Relaxed structures: Hf2TaGe6

Films of Hf2TaGe6 with (001) faces were cut to different thicknesses. Each has the bulk's composition, and bare surfaces. Indices refer to the conventional cell of the ordered crystal (C222). On the hexagonal axes of the simpler crystal in which Hf and Ta aren't told apart, (001) is of the type {0001}. The in-plane lattice was held at the bulk's, and all atoms relaxed.

The (001) surface of Hf2TaGe6 (C222), 6.9 Å film, relaxed in r2SCAN:
9
Lattice="5.067 0.0025 0 -2.5122 4.3733 0 0 0 17.5989" pbc="T T F"
Ge 0.068 1.411 6.453
Ge 2.487 2.965 6.453
Hf 2.534 0.001 6.551
Ta 0 0 8.799
Ge 2.605 1.496 8.799
Ge -0.05 2.879 8.799
Hf 1.277 2.188 11.048
Ge 3.814 0.655 11.146
Ge -1.26 3.721 11.146

The (001) surface of Hf2TaGe6 (C222), 6.9 Å film, relaxed in PBEsol:
9
Lattice="5.0268 0.0001 0 -2.4943 4.3421 0 0 0 17.5989" pbc="T T F"
Ge 0.05 1.413 6.463
Ge 2.482 2.929 6.463
Hf 2.513 0 6.551
Ta 0 0 8.799
Ge 2.571 1.477 8.799
Ge -0.038 2.866 8.799
Hf 1.266 2.171 11.048
Ge 3.781 0.668 11.136
Ge -1.248 3.674 11.136

The (001) surface of Hf2TaGe6 (C222), 13.8 Å film, relaxed in r2SCAN:
18
Lattice="5.067 0.0025 0 -2.5122 4.3733 0 0 0 24.4824" pbc="T T F"
Ge 0.051 1.357 6.44
Ge 2.503 3.018 6.44
Hf 2.534 0.001 6.493
Ge 2.574 1.491 8.73
Ge -0.02 2.885 8.73
Ta 0 0 8.844
Ge 3.797 0.763 11.078
Hf 1.277 2.188 11.062
Ge -1.242 3.613 11.078
Hf 2.534 0.001 13.421
Ge -0.017 1.48 13.405
Ge 2.572 2.895 13.405
Ta 0 0 15.639
Ge 2.585 1.473 15.752
Ge -0.03 2.903 15.752
Ge 3.869 0.642 18.043
Hf 1.277 2.188 17.99
Ge -1.314 3.734 18.043

The (001) surface of Hf2TaGe6 (C222), 13.8 Å film, relaxed in PBEsol:
18
Lattice="5.0268 0.0001 0 -2.4943 4.3421 0 0 0 24.4824" pbc="T T F"
Hf 2.513 0 6.498
Ge 0.04 1.37 6.463
Ge 2.492 2.972 6.463
Ge 2.547 1.47 8.746
Ge -0.014 2.872 8.746
Ta 0 0 8.847
Ge 3.766 0.751 11.082
Hf 1.266 2.171 11.067
Ge -1.234 3.591 11.082
Hf 2.513 0 13.415
Ge -0.014 1.467 13.401
Ge 2.546 2.875 13.401
Ta 0 0 15.635
Ge 2.553 1.459 15.737
Ge -0.021 2.883 15.737
Ge 3.823 0.655 18.019
Hf 1.266 2.171 17.984
Ge -1.291 3.687 18.019

The (001) surface of Hf2TaGe6 (C222), 20.7 Å film, relaxed in r2SCAN:
27
Lattice="5.067 0.0025 0 -2.5122 4.3733 0 0 0 31.3659" pbc="T T F"
Ge 0.05 1.359 6.425
Ge 2.505 3.017 6.425
Hf 2.534 0.001 6.485
Ge 2.569 1.494 8.718
Ge -0.014 2.881 8.718
Ta 0 0 8.827
Ge 3.794 0.766 11.057
Hf 1.277 2.188 11.051
Ge -1.239 3.61 11.057
Hf 2.534 0.001 13.379
Ge -0.027 1.469 13.403
Ge 2.581 2.907 13.403
Ta 0 0 15.683
Ge 2.548 1.463 15.683
Ge 0.007 2.912 15.683
Ge 3.812 0.765 17.963
Hf 1.277 2.188 17.987
Ge -1.257 3.61 17.963
Hf 2.534 0.001 20.315
Ge -0.018 1.484 20.308
Ge 2.573 2.892 20.308
Ta 0 0 22.539
Ge 2.585 1.467 22.648
Ge -0.03 2.909 22.648
Ge 3.868 0.644 24.941
Hf 1.277 2.188 24.881
Ge -1.313 3.731 24.941

The (001) surface of Hf2TaGe6 (C222), 20.7 Å film, relaxed in PBEsol:
27
Lattice="5.0268 0.0001 0 -2.4943 4.3421 0 0 0 31.3659" pbc="T T F"
Hf 2.513 0 6.5
Ge 0.039 1.37 6.457
Ge 2.493 2.972 6.457
Ge 2.543 1.474 8.742
Ge -0.01 2.868 8.742
Ta 0 0 8.84
Ge 3.765 0.753 11.071
Hf 1.266 2.171 11.066
Ge -1.233 3.589 11.071
Hf 2.513 0 13.385
Ge -0.021 1.456 13.407
Ge 2.553 2.886 13.407
Ta 0 0 15.683
Ge 2.526 1.451 15.683
Ge 0.007 2.891 15.683
Ge 3.78 0.751 17.959
Hf 1.266 2.171 17.981
Ge -1.247 3.591 17.959
Hf 2.513 0 20.3
Ge -0.015 1.469 20.294
Ge 2.547 2.873 20.294
Ta 0 0 22.525
Ge 2.554 1.454 22.624
Ge -0.022 2.888 22.624
Ge 3.823 0.657 24.908
Hf 1.266 2.171 24.866
Ge -1.291 3.686 24.908
